Relaxed structures: BaSi2

Hydrostatic pressure was applied to BaSi2. The atoms and the lattice relaxed at each pressure.

BaSi2 (P-3m1), relaxed in LDA (Quantum ESPRESSO):
{"group": "P-3m1", "cell": {"a": 4.006, "c": 5.165}, "sites": [["Ba", "1a", 0, 0, 0], ["Si", "2d", "1/3", "2/3", 0.4423]]}

BaSi2 (P-3m1), relaxed in r2SCAN+D3(BJ) (GPAW):
{"group": "P-3m1", "cell": {"a": 4.049, "c": 5.337}, "sites": [["Ba", "1a", 0, 0, 0], ["Si", "2d", "1/3", "2/3", 0.4383]]}

BaSi2 (P-3m1), relaxed in TM (VASP):
{"group": "P-3m1", "cell": {"a": 4.037, "c": 5.186}, "sites": [["Ba", "1a", 0, 0, 0], ["Si", "2d", "1/3", "2/3", 0.4476]]}

BaSi2 (P-3m1), relaxed in HSE06 (VASP):
{"group": "P-3m1", "cell": {"a": 4.041, "c": 5.359}, "sites": [["Ba", "1a", 0, 0, 0], ["Si", "2d", "1/3", "2/3", 0.4325]]}

BaSi2 (P-3m1), relaxed in HSE03 (VASP):
{"group": "P-3m1", "cell": {"a": 4.044, "c": 5.36}, "sites": [["Ba", "1a", 0, 0, 0], ["Si", "2d", "1/3", "2/3", 0.4328]]}

BaSi2 (P-3m1), at 0.5 GPa, relaxed in r2SCAN (VASP):
{"group": "P-3m1", "cell": {"a": 4.044, "c": 5.354}, "sites": [["Ba", "1a", 0, 0, 0], ["Si", "2d", "1/3", "2/3", 0.4365]]}

BaSi2 (P-3m1), at 0.5 GPa, relaxed in PBEsol (VASP):
{"group": "P-3m1", "cell": {"a": 4.027, "c": 5.174}, "sites": [["Ba", "1a", 0, 0, 0], ["Si", "2d", "1/3", "2/3", 0.4423]]}

BaSi2 (P-3m1), at 0.5 GPa, relaxed in LDA (Quantum ESPRESSO):
{"group": "P-3m1", "cell": {"a": 4.0, "c": 5.139}, "sites": [["Ba", "1a", 0, 0, 0], ["Si", "2d", "1/3", "2/3", 0.4434]]}

BaSi2 (P-3m1), at 0.5 GPa, relaxed in r2SCAN+D3(BJ) (GPAW):
{"group": "P-3m1", "cell": {"a": 4.04, "c": 5.313}, "sites": [["Ba", "1a", 0, 0, 0], ["Si", "2d", "1/3", "2/3", 0.439]]}

BaSi2 (P-3m1), at 0.5 GPa, relaxed in TM (VASP):
{"group": "P-3m1", "cell": {"a": 4.029, "c": 5.163}, "sites": [["Ba", "1a", 0, 0, 0], ["Si", "2d", "1/3", "2/3", 0.4485]]}

BaSi2 (P-3m1), at 0.5 GPa, relaxed in HSE06 (VASP):
{"group": "P-3m1", "cell": {"a": 4.032, "c": 5.337}, "sites": [["Ba", "1a", 0, 0, 0], ["Si", "2d", "1/3", "2/3", 0.4328]]}

BaSi2 (P-3m1), at 0.5 GPa, relaxed in HSE03 (VASP):
{"group": "P-3m1", "cell": {"a": 4.035, "c": 5.338}, "sites": [["Ba", "1a", 0, 0, 0], ["Si", "2d", "1/3", "2/3", 0.433]]}

BaSi2 (P-3m1), at 1 GPa, relaxed in r2SCAN (VASP):
{"group": "P-3m1", "cell": {"a": 4.035, "c": 5.331}, "sites": [["Ba", "1a", 0, 0, 0], ["Si", "2d", "1/3", "2/3", 0.4373]]}

BaSi2 (P-3m1), at 1 GPa, relaxed in PBEsol (VASP):
{"group": "P-3m1", "cell": {"a": 4.019, "c": 5.151}, "sites": [["Ba", "1a", 0, 0, 0], ["Si", "2d", "1/3", "2/3", 0.443]]}

BaSi2 (P-3m1), at 1 GPa, relaxed in LDA (Quantum ESPRESSO):
{"group": "P-3m1", "cell": {"a": 3.992, "c": 5.117}, "sites": [["Ba", "1a", 0, 0, 0], ["Si", "2d", "1/3", "2/3", 0.4442]]}

BaSi2 (P-3m1), at 1 GPa, relaxed in r2SCAN+D3(BJ) (GPAW):
{"group": "P-3m1", "cell": {"a": 4.031, "c": 5.288}, "sites": [["Ba", "1a", 0, 0, 0], ["Si", "2d", "1/3", "2/3", 0.4399]]}

BaSi2 (P-3m1), at 1 GPa, relaxed in TM (VASP):
{"group": "P-3m1", "cell": {"a": 4.022, "c": 5.139}, "sites": [["Ba", "1a", 0, 0, 0], ["Si", "2d", "1/3", "2/3", 0.4497]]}

BaSi2 (P-3m1), at 1 GPa, relaxed in HSE06 (VASP):
{"group": "P-3m1", "cell": {"a": 4.023, "c": 5.316}, "sites": [["Ba", "1a", 0, 0, 0], ["Si", "2d", "1/3", "2/3", 0.433]]}

BaSi2 (P-3m1), at 1 GPa, relaxed in HSE03 (VASP):
{"group": "P-3m1", "cell": {"a": 4.025, "c": 5.317}, "sites": [["Ba", "1a", 0, 0, 0], ["Si", "2d", "1/3", "2/3", 0.4333]]}

BaSi2 (P-3m1), at 2 GPa, relaxed in r2SCAN (VASP):
{"group": "P-3m1", "cell": {"a": 4.018, "c": 5.285}, "sites": [["Ba", "1a", 0, 0, 0], ["Si", "2d", "1/3", "2/3", 0.4388]]}

BaSi2 (P-3m1), at 2 GPa, relaxed in PBEsol (VASP):
{"group": "P-3m1", "cell": {"a": 4.004, "c": 5.109}, "sites": [["Ba", "1a", 0, 0, 0], ["Si", "2d", "1/3", "2/3", 0.4442]]}

BaSi2 (P-3m1), at 2 GPa, relaxed in LDA (Quantum ESPRESSO):
{"group": "P-3m1", "cell": {"a": 3.977, "c": 5.078}, "sites": [["Ba", "1a", 0, 0, 0], ["Si", "2d", "1/3", "2/3", 0.4453]]}

BaSi2 (P-3m1), at 2 GPa, relaxed in r2SCAN+D3(BJ) (GPAW):
{"group": "P-3m1", "cell": {"a": 4.015, "c": 5.243}, "sites": [["Ba", "1a", 0, 0, 0], ["Si", "2d", "1/3", "2/3", 0.4416]]}

BaSi2 (P-3m1), at 2 GPa, relaxed in TM (VASP):
{"group": "P-3m1", "cell": {"a": 4.007, "c": 5.096}, "sites": [["Ba", "1a", 0, 0, 0], ["Si", "2d", "1/3", "2/3", 0.4516]]}

BaSi2 (P-3m1), at 2 GPa, relaxed in HSE06 (VASP):
{"group": "P-3m1", "cell": {"a": 4.005, "c": 5.277}, "sites": [["Ba", "1a", 0, 0, 0], ["Si", "2d", "1/3", "2/3", 0.4335]]}

BaSi2 (P-3m1), at 2 GPa, relaxed in HSE03 (VASP):
{"group": "P-3m1", "cell": {"a": 4.008, "c": 5.277}, "sites": [["Ba", "1a", 0, 0, 0], ["Si", "2d", "1/3", "2/3", 0.4338]]}
